TaSbO5 (Cmmm)

This crystal was derived from TaNbO5 (P21/m; itself made from Ta2O5 by substitution) by replacing Nb by Sb, then rearranging the Sb and Ta atoms into a pattern of space group Cmmm.

We optimised the atoms and lattice with plane-wave PBE in Quantum ESPRESSO, keeping the symmetry. We then ran the hybrid PBE0@PBE (GPAW) and mBJ (VASP) on the result. For comparison we relaxed it with the machine-learned potential SevenNet-l3i5.

Computing times, on virtual CPUs of a shared server
Method | k-points | One run
PBE (Quantum ESPRESSO) | 7×4×7 | 2.7 min on 16 CPUs
mBJ (VASP) | 7×4×7 | not given
PBE0@PBE (GPAW) | 4×2×4 | not given
SevenNet-l3i5 | n/a | under 1 s on 1 CPU
One run is the wall time to compute the 14-atom cell from scratch, at fixed geometry with those k-points, plus any analysis of its bands, orbitals and charges, which differs between methods.

In PBE, the valence edge lies off the points of symmetry and was only roughly located, which at times puts the hole mass 10% or more off.

The crystal is orthorhombic, Cmmm (No. 65), with a = 3.910 Å, b = 13.077 Å, c = 7.706 Å. Its sites are O 8n (0, 0.1492, 0.251), 4i (0, 0.3112, 0), 2a (0, 0, 0), 4j (0, 0.3158, 1/2), 2d (0, 0, 1/2); Sb 4i (0, 0.1468, 0); Ta 4j (0, 0.1462, 1/2). Ta has 6 O at 1.91 to 2.22 Å; Sb has 6 O at 1.92 to 2.15 Å.

At 0 K, SevenNet-l3i5 finds it unstable, with imaginary vibration at the zone centre (down to 64i cm⁻¹). In PBE another ordering, of space group Cmcm, lies 12 meV/atom lower.

Band gap (eV): PBE gives 0.95, PBE0@PBE gives 3.37, mBJ gives 2.13
Formation energy (eV/atom): PBE gives −1.975, SevenNet-l3i5 gives −2.042
Volume per atom (Å³): PBE gives 14.07, SevenNet-l3i5 gives 14.12
Bulk modulus (GPa): SevenNet-l3i5 gives 185
Harmonic-mean electron mass (m_e): PBE gives 0.260, mBJ gives 0.295
Harmonic-mean hole mass (m_e): PBE gives 2.31, mBJ gives 2.80

In PBE the gap is indirect; the valence edge is mainly O p; the conduction edge is mainly Sb s and O s.